Relaxed structures: Nb3TiMo4

In Nb3TiMo4, every Ti atom was replaced by V, Cr or Ni. Each began in the structure of Nb3TiMo4, and the atoms and the lattice relaxed within its symmetry.

Nb3TiMo4 (P4/mmm), relaxed in HSEsol:
{"group": "P4/mmm", "cell": {"a": 3.168, "c": 12.651}, "sites": [["Mo", "2h", 0.5, 0.5, 0.1259], ["Mo", "2h", 0.5, 0.5, 0.3761], ["Nb", "1a", 0, 0, 0], ["Nb", "2g", 0, 0, 0.2523], ["Ti", "1b", 0, 0, 0.5]]}

Nb3TiMo4 (P4/mmm), relaxed in HSE06:
{"group": "P4/mmm", "cell": {"a": 3.19, "c": 12.737}, "sites": [["Mo", "2h", 0.5, 0.5, 0.1258], ["Mo", "2h", 0.5, 0.5, 0.3758], ["Nb", "1a", 0, 0, 0], ["Nb", "2g", 0, 0, 0.2523], ["Ti", "1b", 0, 0, 0.5]]}

Nb3VMo4 (P4/mmm), relaxed in PBEsol:
{"group": "P4/mmm", "cell": {"a": 3.159, "c": 12.624}, "sites": [["Mo", "2h", 0.5, 0.5, 0.1277], ["Mo", "2h", 0.5, 0.5, 0.3822], ["Nb", "1a", 0, 0, 0], ["Nb", "2g", 0, 0, 0.2546], ["V", "1b", 0, 0, 0.5]]}

Nb3VMo4 (P4/mmm), relaxed in HSE06:
{"group": "P4/mmm", "cell": {"a": 3.167, "c": 12.642}, "sites": [["Mo", "2h", 0.5, 0.5, 0.1279], ["Mo", "2h", 0.5, 0.5, 0.3827], ["Nb", "1a", 0, 0, 0], ["Nb", "2g", 0, 0, 0.2544], ["V", "1b", 0, 0, 0.5]]}

Nb3CrMo4 (P4/mmm), relaxed in PBEsol:
{"group": "P4/mmm", "cell": {"a": 3.145, "c": 12.603}, "sites": [["Cr", "1b", 0, 0, 0.5], ["Mo", "2h", 0.5, 0.5, 0.1291], ["Mo", "2h", 0.5, 0.5, 0.3851], ["Nb", "1a", 0, 0, 0], ["Nb", "2g", 0, 0, 0.2556]]}

Nb3CrMo4 (P4/mmm), relaxed in HSE06:
{"group": "P4/mmm", "cell": {"a": 3.153, "c": 12.647}, "sites": [["Cr", "1b", 0, 0, 0.5], ["Mo", "2h", 0.5, 0.5, 0.1291], ["Mo", "2h", 0.5, 0.5, 0.3863], ["Nb", "1a", 0, 0, 0], ["Nb", "2g", 0, 0, 0.255]]}

Nb3NiMo4 (P4/mmm), relaxed in PBEsol:
{"group": "P4/mmm", "cell": {"a": 3.202, "c": 12.084}, "sites": [["Mo", "2h", 0.5, 0.5, 0.1327], ["Mo", "2h", 0.5, 0.5, 0.393], ["Nb", "1a", 0, 0, 0], ["Nb", "2g", 0, 0, 0.2623], ["Ni", "1b", 0, 0, 0.5]]}

Nb3NiMo4 (P4/mmm), relaxed in HSEsol:
{"group": "P4/mmm", "cell": {"a": 3.191, "c": 12.024}, "sites": [["Mo", "2h", 0.5, 0.5, 0.1334], ["Mo", "2h", 0.5, 0.5, 0.3948], ["Nb", "1a", 0, 0, 0], ["Nb", "2g", 0, 0, 0.2623], ["Ni", "1b", 0, 0, 0.5]]}

Nb3NiMo4 (P4/mmm), relaxed in HSE06:
{"group": "P4/mmm", "cell": {"a": 3.211, "c": 12.111}, "sites": [["Mo", "2h", 0.5, 0.5, 0.1332], ["Mo", "2h", 0.5, 0.5, 0.3945], ["Nb", "1a", 0, 0, 0], ["Nb", "2g", 0, 0, 0.262], ["Ni", "1b", 0, 0, 0.5]]}

Nb3CrMo4 (P4/mmm), held on the lattice of Nb3TiMo4, relaxed in r2SCAN:
{"group": "P4/mmm", "cell": {"a": 3.208, "c": 12.781}, "sites": [["Cr", "1b", 0, 0, 0.5], ["Mo", "2h", 0.5, 0.5, 0.1291], ["Mo", "2h", 0.5, 0.5, 0.3855], ["Nb", "1a", 0, 0, 0], ["Nb", "2g", 0, 0, 0.2554]]}

Nb3CrMo4 (P4/mmm), held on the lattice of Nb3TiMo4, relaxed in PBEsol:
{"group": "P4/mmm", "cell": {"a": 3.182, "c": 12.684}, "sites": [["Cr", "1b", 0, 0, 0.5], ["Mo", "2h", 0.5, 0.5, 0.129], ["Mo", "2h", 0.5, 0.5, 0.385], ["Nb", "1a", 0, 0, 0], ["Nb", "2g", 0, 0, 0.2556]]}

Nb3CrMo4 (P4/mmm), held on the lattice of Nb3TiMo4, relaxed in HSE06:
{"group": "P4/mmm", "cell": {"a": 3.19, "c": 12.738}, "sites": [["Cr", "1b", 0, 0, 0.5], ["Mo", "2h", 0.5, 0.5, 0.1291], ["Mo", "2h", 0.5, 0.5, 0.3864], ["Nb", "1a", 0, 0, 0], ["Nb", "2g", 0, 0, 0.2548]]}
